Orthorhombic LaSc4P4As from first principles

LaSc4P4As was modelled from La5P4As (Immm) by replacing 80% of the La by Sc in an ordered pattern.

The geometry is from r2SCAN (500 eV cutoff) under symmetry constraints. Values from PBEsol and the machine-learned potential SevenNet-l3i5 follow a separate relaxation.

Computing times, on virtual CPUs of a shared AMD EPYC server
Method | k-points | One run
r2SCAN | 8×8×8 | 2.7 min on 1 CPU
PBEsol | 8×8×8 | 84 s on 1 CPU
HSE06 | 8×8×8 | 61 s on 16 CPUs
SevenNet-l3i5 | n/a | under 1 s on 1 CPU
One run is the wall time to compute the 10-atom cell from scratch, at fixed geometry with those k-points, plus any analysis of its bands, orbitals and charges, which differs between methods.

The formation energy's elemental references include orthorhombic P. The density of states is a broadened average over interpolated bands, and can be 20% or more from the value at the Fermi level itself.

The crystal is orthorhombic, Imm2 (No. 44), with a = 3.880 Å, b = 5.569 Å, c = 19.472 Å. Its sites are P 2b (0, 1/2, 0.3987), 2b (1/2, 0, 0.0883), 2b (0, 1/2, 0.2012), 2b (1/2, 0, 0.3107); As 2b (0, 1/2, 0.0013); Sc 2a (0, 0, 0.9947), 2a (0, 0, 0.8037), 2a (0, 0, 0.5997), 2a (0, 0, 0.4024); La 2a (0, 0, 0.1994).

Property | r2SCAN | PBEsol | SevenNet-l3i5
Formation energy (eV/atom) | −1.635 | −1.456 | −1.443
Volume per atom (Å³) | 21.04 | 20.20 | 20.89
Bulk modulus (GPa) | n/a | 92 | 87
Density of states within 0.4 eV of E_F (states/eV per atom) | 0.12 | 0.17 | n/a
Shear modulus (GPa) | n/a | 54 | 36
Debye temperature from elasticity (K) | n/a | 433 | 356

It has no band gap in r2SCAN, and the states at the Fermi level are mainly Sc d and P p. It has none in HSE06 either.

At 0 K, r2SCAN finds no imaginary vibration at the zone centre. Its r2SCAN energy of mixing from La5P4As and Sc5P4As in the Immm structure is +83 meV/atom.